Relaxed structures: Sc6CuAuIn4

In Sc6CuAuIn4, every Cu atom was replaced by Pd, Ag or Pt. Each began in the structure of Sc6CuAuIn4, and the atoms and the lattice relaxed within its symmetry.

Sc6CuAuIn4 (I4/mmm), relaxed in SG4 (VASP) (doubtful: the k-mesh, or the interpolation on it, may be too coarse):
{"group": "I4/mmm", "cell": {"a": 4.667, "c": 22.585}, "sites": [["Au", "2a", 0, 0, 0], ["Cu", "2b", 0, 0, 0.5], ["In", "4e", 0, 0, 0.1616], ["In", "4e", 0, 0, 0.3392], ["Sc", "4d", 0, 0.5, 0.25], ["Sc", "8g", 0, 0.5, 0.0725]]}

Sc6CuAuIn4 (I4/mmm), relaxed in r2SCAN+rVV10+SOC (our DFT code) (doubtful: the k-mesh, or the interpolation on it, may be too coarse):
{"group": "I4/mmm", "cell": {"a": 4.691, "c": 22.595}, "sites": [["Au", "2a", 0, 0, 0], ["Cu", "2b", 0, 0, 0.5], ["In", "4e", 0, 0, 0.1616], ["In", "4e", 0, 0, 0.3394], ["Sc", "4d", 0, 0.5, 0.25], ["Sc", "8g", 0, 0.5, 0.0719]]}

Sc6PdAuIn4 (I4/mmm), relaxed in PBEsol (our DFT code) (doubtful: the k-mesh, or the interpolation on it, may be too coarse):
{"group": "I4/mmm", "cell": {"a": 4.694, "c": 22.401}, "sites": [["Au", "2a", 0, 0, 0], ["In", "4e", 0, 0, 0.1618], ["In", "4e", 0, 0, 0.3385], ["Pd", "2b", 0, 0, 0.5], ["Sc", "4d", 0, 0.5, 0.25], ["Sc", "8g", 0, 0.5, 0.0727]]}

Sc6PdAuIn4 (I4/mmm), relaxed in SG4 (VASP) (doubtful: the k-mesh, or the interpolation on it, may be too coarse):
{"group": "I4/mmm", "cell": {"a": 4.703, "c": 22.414}, "sites": [["Au", "2a", 0, 0, 0], ["In", "4e", 0, 0, 0.1617], ["In", "4e", 0, 0, 0.3386], ["Pd", "2b", 0, 0, 0.5], ["Sc", "4d", 0, 0.5, 0.25], ["Sc", "8g", 0, 0.5, 0.0727]]}

Sc6PdAuIn4 (I4/mmm), relaxed in HSE06 (our DFT code) (doubtful: the k-mesh, or the interpolation on it, may be too coarse):
{"group": "I4/mmm", "cell": {"a": 4.752, "c": 22.669}, "sites": [["Au", "2a", 0, 0, 0], ["In", "4e", 0, 0, 0.1617], ["In", "4e", 0, 0, 0.3387], ["Pd", "2b", 0, 0, 0.5], ["Sc", "4d", 0, 0.5, 0.25], ["Sc", "8g", 0, 0.5, 0.0717]]}

Sc6AgAuIn4 (I4/mmm), relaxed in PBEsol (our DFT code) (doubtful: the k-mesh, or the interpolation on it, may be too coarse):
{"group": "I4/mmm", "cell": {"a": 4.71, "c": 22.545}, "sites": [["Ag", "2b", 0, 0, 0.5], ["Au", "2a", 0, 0, 0], ["In", "4e", 0, 0, 0.1627], ["In", "4e", 0, 0, 0.338], ["Sc", "4d", 0, 0.5, 0.25], ["Sc", "8g", 0, 0.5, 0.0752]]}

Sc6AgAuIn4 (I4/mmm), relaxed in SG4 (VASP) (doubtful: the k-mesh, or the interpolation on it, may be too coarse):
{"group": "I4/mmm", "cell": {"a": 4.715, "c": 22.596}, "sites": [["Ag", "2b", 0, 0, 0.5], ["Au", "2a", 0, 0, 0], ["In", "4e", 0, 0, 0.1626], ["In", "4e", 0, 0, 0.338], ["Sc", "4d", 0, 0.5, 0.25], ["Sc", "8g", 0, 0.5, 0.0752]]}

Sc6AgAuIn4 (I4/mmm), relaxed in HSE06 (our DFT code) (doubtful: the k-mesh, or the interpolation on it, may be too coarse):
{"group": "I4/mmm", "cell": {"a": 4.799, "c": 22.516}, "sites": [["Ag", "2b", 0, 0, 0.5], ["Au", "2a", 0, 0, 0], ["In", "4e", 0, 0, 0.1626], ["In", "4e", 0, 0, 0.3378], ["Sc", "4d", 0, 0.5, 0.25], ["Sc", "8g", 0, 0.5, 0.0749]]}

Sc6PtAuIn4 (I4/mmm), relaxed in PBEsol (our DFT code) (doubtful: the k-mesh, or the interpolation on it, may be too coarse):
{"group": "I4/mmm", "cell": {"a": 4.719, "c": 22.131}, "sites": [["Au", "2a", 0, 0, 0], ["In", "4e", 0, 0, 0.1616], ["In", "4e", 0, 0, 0.3378], ["Pt", "2b", 0, 0, 0.5], ["Sc", "4d", 0, 0.5, 0.25], ["Sc", "8g", 0, 0.5, 0.0722]]}

Sc6PtAuIn4 (I4/mmm), relaxed in SG4 (VASP) (doubtful: the k-mesh, or the interpolation on it, may be too coarse):
{"group": "I4/mmm", "cell": {"a": 4.727, "c": 22.139}, "sites": [["Au", "2a", 0, 0, 0], ["In", "4e", 0, 0, 0.1615], ["In", "4e", 0, 0, 0.338], ["Pt", "2b", 0, 0, 0.5], ["Sc", "4d", 0, 0.5, 0.25], ["Sc", "8g", 0, 0.5, 0.0721]]}

Sc6PtAuIn4 (I4/mmm), relaxed in r2SCAN+rVV10+SOC (our DFT code) (doubtful: the k-mesh, or the interpolation on it, may be too coarse):
{"group": "I4/mmm", "cell": {"a": 4.726, "c": 22.427}, "sites": [["Au", "2a", 0, 0, 0], ["In", "4e", 0, 0, 0.1614], ["In", "4e", 0, 0, 0.338], ["Pt", "2b", 0, 0, 0.5], ["Sc", "4d", 0, 0.5, 0.25], ["Sc", "8g", 0, 0.5, 0.0715]]}

Sc6PtAuIn4 (I4/mmm), relaxed in HSE06 (our DFT code) (doubtful: the k-mesh, or the interpolation on it, may be too coarse):
{"group": "I4/mmm", "cell": {"a": 4.75, "c": 22.645}, "sites": [["Au", "2a", 0, 0, 0], ["In", "4e", 0, 0, 0.1614], ["In", "4e", 0, 0, 0.338], ["Pt", "2b", 0, 0, 0.5], ["Sc", "4d", 0, 0.5, 0.25], ["Sc", "8g", 0, 0.5, 0.0711]]}
